Gd2GaAl2 (Fdd2)

The starting structure is that of Zr2Al3 (Fdd2), with Zr replaced by Gd, and the Al on one of its sites replaced by Ga.

Method
VASP relaxed the atoms and the lattice in PBE+U, with PBE PAW potentials (Al, Ga_d, Gd), a 520 eV cutoff, Gaussian smearing of 0.1 eV, U = 6 eV on Gd f and 6×6×6 k-points along the computed cell's own vectors. The spins are collinear and spin–orbit coupling is left out, so no moment has an orbital part. An atom's moment is the part within a sphere round it, so the atoms' moments needn't add up to the cell's. In a test, a search of spin orders like the one below ended with antiparallel spins for three in four known antiferromagnets, and with parallel ones for seven in eight ferromagnets.

Computing times, on virtual CPUs of a shared Intel Xeon server
Method | k-points | Work | Runs | Total CPU time
PBE+U (VASP) | 6×6×6 | 1 cell of 10 atoms, relaxed | 6 | 20 h
A total includes any relaxation, mostly from another method's geometry, and further runs for band edges, spin states, other properties or references, whose cells and meshes can differ.

The PBE+U formation energy is against the pure elements, each relaxed by the same method, and has no fitted corrections. In a test on known compounds, such values lay typically 0.05 eV per atom from measured enthalpies, and over 0.18 in one case of ten. It doesn't show whether the crystal is stable against other compounds.

Results
Net spin moment of the 10-atom cell: PBE+U gives 30.53 μB
Formation energy: PBE+U gives −0.469 eV/atom
Volume: PBE+U gives 22.89 Å³ per atom

In PBE+U the state given has parallel spins, and no gap or one of under 0.1 eV. Its spins started with sizes of 7 μB on Gd. The crystal was first relaxed from a start with parallel spins, and two other patterns of signs were then tried at that geometry. The first state is the one given. The nearest other had antiparallel spins that cancel, and lay 10 meV per atom of Gd above it. An order that wasn't tried may lie lower. The relaxation kept the symmetry of the atoms and their starting spins. Any distortions of under 0.02 Å were then averaged out.

Structure
The crystal is orthorhombic, Fdd2 (No. 43), with a = 10.210 Å, b = 14.975 Å, c = 5.989 Å. These and the sites are of the conventional cell, and the computed one has 10 atoms.

Element | Site | Position | Spin moment in PBE+U (μB)
Al | 16b | 0.0735, 0.1196, 0.4902 | 0.00
Ga | 8a | 0, 0, 0.1655 | −0.04
Gd | 16b | 0.3277, 0.0526, 0.2395 | 7.05